Relaxed structures: CaPbSn2O6

Hydrostatic pressure was applied to CaPbSn2O6. The atoms and the lattice relaxed at each pressure.

CaPbSn2O6 (Pmm2), unstable to distortion according to a learned potential, relaxed in PBEsol (GPAW):
{"group": "Pmm2", "cell": {"a": 4.027, "b": 8.082, "c": 4.123}, "sites": [["Ca", "1c", 0.5, 0, 0.3316], ["O", "1a", 0, 0, 0.9681], ["O", "1b", 0, 0.5, 0.9839], ["O", "2g", 0, 0.2322, 0.4305], ["O", "2h", 0.5, 0.2492, 0.9805], ["Pb", "1d", 0.5, 0.5, 0.3458], ["Sn", "2g", 0, 0.2475, 0.9143]]}

CaPbSn2O6 (Pmm2), at 3 GPa, relaxed in r2SCAN (VASP):
{"group": "Pmm2", "cell": {"a": 4.021, "b": 8.064, "c": 4.083}, "sites": [["Ca", "1c", 0.5, 0, 0.3473], ["O", "1a", 0, 0, 0.9603], ["O", "1b", 0, 0.5, 0.9765], ["O", "2g", 0, 0.2342, 0.4305], ["O", "2h", 0.5, 0.248, 0.9722], ["Pb", "1d", 0.5, 0.5, 0.3541], ["Sn", "2g", 0, 0.2473, 0.9183]]}

CaPbSn2O6 (Pmm2), at 3 GPa, relaxed in PBEsol (GPAW):
{"group": "Pmm2", "cell": {"a": 4.003, "b": 8.032, "c": 4.088}, "sites": [["Ca", "1c", 0.5, 0, 0.3373], ["O", "1a", 0, 0, 0.9648], ["O", "1b", 0, 0.5, 0.9829], ["O", "2g", 0, 0.2322, 0.4291], ["O", "2h", 0.5, 0.2491, 0.9788], ["Pb", "1d", 0.5, 0.5, 0.3508], ["Sn", "2g", 0, 0.2477, 0.9142]]}

CaPbSn2O6 (Pmm2), at 6 GPa, relaxed in r2SCAN (VASP):
{"group": "Pmm2", "cell": {"a": 4.0, "b": 8.02, "c": 4.055}, "sites": [["Ca", "1c", 0.5, 0, 0.3531], ["O", "1a", 0, 0, 0.9573], ["O", "1b", 0, 0.5, 0.975], ["O", "2g", 0, 0.2344, 0.4295], ["O", "2h", 0.5, 0.2477, 0.9703], ["Pb", "1d", 0.5, 0.5, 0.3585], ["Sn", "2g", 0, 0.2475, 0.9182]]}

CaPbSn2O6 (Pmm2), at 6 GPa, relaxed in PBEsol (GPAW):
{"group": "Pmm2", "cell": {"a": 3.98, "b": 7.987, "c": 4.058}, "sites": [["Ca", "1c", 0.5, 0, 0.3426], ["O", "1a", 0, 0, 0.9617], ["O", "1b", 0, 0.5, 0.982], ["O", "2g", 0, 0.2322, 0.4279], ["O", "2h", 0.5, 0.2491, 0.9773], ["Pb", "1d", 0.5, 0.5, 0.3552], ["Sn", "2g", 0, 0.2478, 0.9141]]}

CaPbSn2O6 (Pmm2), at 12 GPa, relaxed in r2SCAN (VASP):
{"group": "Pmm2", "cell": {"a": 3.962, "b": 7.942, "c": 4.006}, "sites": [["Ca", "1c", 0.5, 0, 0.3634], ["O", "1a", 0, 0, 0.9519], ["O", "1b", 0, 0.5, 0.9725], ["O", "2g", 0, 0.2345, 0.4278], ["O", "2h", 0.5, 0.2472, 0.967], ["Pb", "1d", 0.5, 0.5, 0.3664], ["Sn", "2g", 0, 0.2477, 0.9181]]}

CaPbSn2O6 (Pmm2), at 12 GPa, relaxed in PBEsol (GPAW):
{"group": "Pmm2", "cell": {"a": 3.94, "b": 7.906, "c": 4.008}, "sites": [["Ca", "1c", 0.5, 0, 0.3519], ["O", "1a", 0, 0, 0.956], ["O", "1b", 0, 0.5, 0.9809], ["O", "2g", 0, 0.2318, 0.4259], ["O", "2h", 0.5, 0.249, 0.975], ["Pb", "1d", 0.5, 0.5, 0.3627], ["Sn", "2g", 0, 0.248, 0.9135]]}
